Relaxed structures: Au6In5

A uniaxial stress strained Au6In5 along [100]. Positive strain is tensile. The atoms and the rest of the lattice relaxed, so that the only stress is the imposed one.

Au6In5 (C2/m), unstable to distortion according to a learned potential, relaxed in r2SCAN (our DFT code):
{"group": "C2/m", "cell": {"a": 28.8, "b": 4.458, "c": 3.643, "beta": 95.49}, "sites": [["Au", "4i", 0.0418, 0.5, 0.3278], ["Au", "4i", 0.1021, 0, 0.3773], ["Au", "4i", 0.2169, 0.5, 0.9771], ["In", "2a", 0, 0, 0], ["In", "4i", 0.1203, 0.5, 0.8869], ["In", "4i", 0.1984, 0, 0.4636]]}

Au6In5 (C2/m), unstable to distortion according to a learned potential, relaxed in TM (VASP) (doubtful: it relaxed to a cell whose proportions differ from the given one's by over 8%):
{"group": "C2/m", "cell": {"a": 28.889, "b": 4.551, "c": 3.375, "beta": 94.2}, "sites": [["Au", "4i", 0.0419, 0.5, 0.3193], ["Au", "4i", 0.0989, 0, 0.3732], ["Au", "4i", 0.2189, 0.5, 0.9777], ["In", "2a", 0, 0, 0], ["In", "4i", 0.1228, 0.5, 0.8772], ["In", "4i", 0.1954, 0, 0.4632]]}

Au6In5 (C2/m), unstable to distortion according to a learned potential, relaxed in HSE06 (our DFT code):
{"group": "C2/m", "cell": {"a": 28.655, "b": 4.571, "c": 3.554, "beta": 95.0}, "sites": [["Au", "4i", 0.0416, 0.5, 0.3071], ["Au", "4i", 0.1001, 0, 0.3661], ["Au", "4i", 0.2181, 0.5, 0.9755], ["In", "2a", 0, 0, 0], ["In", "4i", 0.1215, 0.5, 0.8683], ["In", "4i", 0.1971, 0, 0.464]]}

Au6In5 (C2/m), -1.5% uniaxial strain along [100], relaxed in r2SCAN (our DFT code):
{"group": "C2/m", "cell": {"a": 28.362, "b": 4.501, "c": 3.654, "beta": 94.96}, "sites": [["Au", "4i", 0.0415, 0.5, 0.3156], ["Au", "4i", 0.1015, 0, 0.3765], ["Au", "4i", 0.2171, 0.5, 0.9749], ["In", "2a", 0, 0, 0], ["In", "4i", 0.1199, 0.5, 0.8747], ["In", "4i", 0.1986, 0, 0.4659]]}

Au6In5 (C2/m), -1.5% uniaxial strain along [100], relaxed in PBEsol (our DFT code):
{"group": "C2/m", "cell": {"a": 28.228, "b": 4.508, "c": 3.55, "beta": 94.89}, "sites": [["Au", "4i", 0.0414, 0.5, 0.3173], ["Au", "4i", 0.1005, 0, 0.3744], ["Au", "4i", 0.2178, 0.5, 0.9772], ["In", "2a", 0, 0, 0], ["In", "4i", 0.1208, 0.5, 0.8777], ["In", "4i", 0.1978, 0, 0.4649]]}

Au6In5 (C2/m), -1.5% uniaxial strain along [100], relaxed in HSE06 (our DFT code):
{"group": "C2/m", "cell": {"a": 28.232, "b": 4.605, "c": 3.569, "beta": 93.98}, "sites": [["Au", "4i", 0.0414, 0.5, 0.2968], ["Au", "4i", 0.0995, 0, 0.3688], ["Au", "4i", 0.2182, 0.5, 0.9761], ["In", "2a", 0, 0, 0], ["In", "4i", 0.1212, 0.5, 0.853], ["In", "4i", 0.1973, 0, 0.4723]]}

Au6In5 (C2/m), -3% uniaxial strain along [100], relaxed in r2SCAN (our DFT code):
{"group": "C2/m", "cell": {"a": 27.929, "b": 4.542, "c": 3.668, "beta": 94.16}, "sites": [["Au", "4i", 0.0412, 0.5, 0.3039], ["Au", "4i", 0.1007, 0, 0.3805], ["Au", "4i", 0.2173, 0.5, 0.9769], ["In", "2a", 0, 0, 0], ["In", "4i", 0.1196, 0.5, 0.8613], ["In", "4i", 0.1988, 0, 0.472]]}

Au6In5 (C2/m), -3% uniaxial strain along [100], relaxed in PBEsol (our DFT code):
{"group": "C2/m", "cell": {"a": 27.798, "b": 4.542, "c": 3.57, "beta": 94.03}, "sites": [["Au", "4i", 0.0412, 0.5, 0.3063], ["Au", "4i", 0.0998, 0, 0.3766], ["Au", "4i", 0.2179, 0.5, 0.9796], ["In", "2a", 0, 0, 0], ["In", "4i", 0.1204, 0.5, 0.8637], ["In", "4i", 0.198, 0, 0.4714]]}

Au6In5 (C2/m), -3% uniaxial strain along [100], relaxed in TM (VASP) (doubtful: it relaxed to a cell whose proportions differ from the given one's by over 8%):
{"group": "C2/m", "cell": {"a": 28.027, "b": 4.605, "c": 3.437, "beta": 92.73}, "sites": [["Au", "4i", 0.0415, 0.5, 0.2995], ["Au", "4i", 0.0983, 0, 0.3752], ["Au", "4i", 0.2188, 0.5, 0.9838], ["In", "2a", 0, 0, 0], ["In", "4i", 0.1222, 0.5, 0.8518], ["In", "4i", 0.1963, 0, 0.4831]]}

Au6In5 (C2/m), -3% uniaxial strain along [100], relaxed in HSE06 (our DFT code):
{"group": "C2/m", "cell": {"a": 27.805, "b": 4.632, "c": 3.596, "beta": 93.09}, "sites": [["Au", "4i", 0.0412, 0.5, 0.2885], ["Au", "4i", 0.0989, 0, 0.3728], ["Au", "4i", 0.2183, 0.5, 0.9771], ["In", "2a", 0, 0, 0], ["In", "4i", 0.1208, 0.5, 0.8387], ["In", "4i", 0.1976, 0, 0.4804]]}

Au6In5 (C2/m), -4.5% uniaxial strain along [100], relaxed in r2SCAN (our DFT code):
{"group": "C2/m", "cell": {"a": 27.5, "b": 4.58, "c": 3.693, "beta": 93.26}, "sites": [["Au", "4i", 0.041, 0.5, 0.2933], ["Au", "4i", 0.0997, 0, 0.3882], ["Au", "4i", 0.2175, 0.5, 0.9811], ["In", "2a", 0, 0, 0], ["In", "4i", 0.1194, 0.5, 0.8462], ["In", "4i", 0.1989, 0, 0.4796]]}

Au6In5 (C2/m), -4.5% uniaxial strain along [100], relaxed in PBEsol (our DFT code):
{"group": "C2/m", "cell": {"a": 27.372, "b": 4.576, "c": 3.595, "beta": 93.17}, "sites": [["Au", "4i", 0.041, 0.5, 0.296], ["Au", "4i", 0.0989, 0, 0.3813], ["Au", "4i", 0.2181, 0.5, 0.9833], ["In", "2a", 0, 0, 0], ["In", "4i", 0.1201, 0.5, 0.8488], ["In", "4i", 0.1981, 0, 0.4783]]}

Au6In5 (C2/m), -4.5% uniaxial strain along [100], relaxed in TM (VASP) (doubtful: it relaxed to a cell whose proportions differ from the given one's by over 8%):
{"group": "C2/m", "cell": {"a": 27.603, "b": 4.642, "c": 3.456, "beta": 91.79}, "sites": [["Au", "4i", 0.0414, 0.5, 0.2883], ["Au", "4i", 0.0976, 0, 0.3749], ["Au", "4i", 0.219, 0.5, 0.9859], ["In", "2a", 0, 0, 0], ["In", "4i", 0.1221, 0.5, 0.8319], ["In", "4i", 0.1963, 0, 0.4881]]}

Au6In5 (C2/m), -4.5% uniaxial strain along [100], relaxed in HSE06 (our DFT code):
{"group": "C2/m", "cell": {"a": 27.382, "b": 4.665, "c": 3.625, "beta": 92.19}, "sites": [["Au", "4i", 0.0411, 0.5, 0.2796], ["Au", "4i", 0.098, 0, 0.378], ["Au", "4i", 0.2186, 0.5, 0.9774], ["In", "2a", 0, 0, 0], ["In", "4i", 0.1206, 0.5, 0.8222], ["In", "4i", 0.1976, 0, 0.4899]]}

Au6In5 (C2/m), -4.5% uniaxial strain along [100], other dimensions held, relaxed in r2SCAN (our DFT code):
{"group": "C2/m", "cell": {"a": 27.498, "b": 4.458, "c": 3.643, "beta": 95.23}, "sites": [["Au", "4i", 0.0411, 0.5, 0.3141], ["Au", "4i", 0.1011, 0, 0.3805], ["Au", "4i", 0.2172, 0.5, 0.9808], ["In", "2a", 0, 0, 0], ["In", "4i", 0.1194, 0.5, 0.8752], ["In", "4i", 0.1991, 0, 0.4679]]}

Au6In5 (C2/m), -4.5% uniaxial strain along [100], other dimensions held, relaxed in PBEsol (our DFT code):
{"group": "C2/m", "cell": {"a": 27.368, "b": 4.467, "c": 3.536, "beta": 95.2}, "sites": [["Au", "4i", 0.0411, 0.5, 0.3151], ["Au", "4i", 0.1001, 0, 0.3793], ["Au", "4i", 0.2179, 0.5, 0.9807], ["In", "2a", 0, 0, 0], ["In", "4i", 0.1202, 0.5, 0.8783], ["In", "4i", 0.1982, 0, 0.4657]]}

Au6In5 (C2/m), -4.5% uniaxial strain along [100], other dimensions held, relaxed in TM (VASP) (doubtful: it relaxed to a cell whose proportions differ from the given one's by over 8%):
{"group": "C2/m", "cell": {"a": 27.587, "b": 4.55, "c": 3.376, "beta": 93.94}, "sites": [["Au", "4i", 0.0415, 0.5, 0.3081], ["Au", "4i", 0.0981, 0, 0.3823], ["Au", "4i", 0.2191, 0.5, 0.9842], ["In", "2a", 0, 0, 0], ["In", "4i", 0.1225, 0.5, 0.8709], ["In", "4i", 0.1959, 0, 0.4697]]}

Au6In5 (C2/m), -4.5% uniaxial strain along [100], other dimensions held, relaxed in HSE06 (our DFT code):
{"group": "C2/m", "cell": {"a": 27.37, "b": 4.569, "c": 3.554, "beta": 94.8}, "sites": [["Au", "4i", 0.041, 0.5, 0.2996], ["Au", "4i", 0.0991, 0, 0.3744], ["Au", "4i", 0.2184, 0.5, 0.983], ["In", "2a", 0, 0, 0], ["In", "4i", 0.1206, 0.5, 0.8596], ["In", "4i", 0.1977, 0, 0.4704]]}
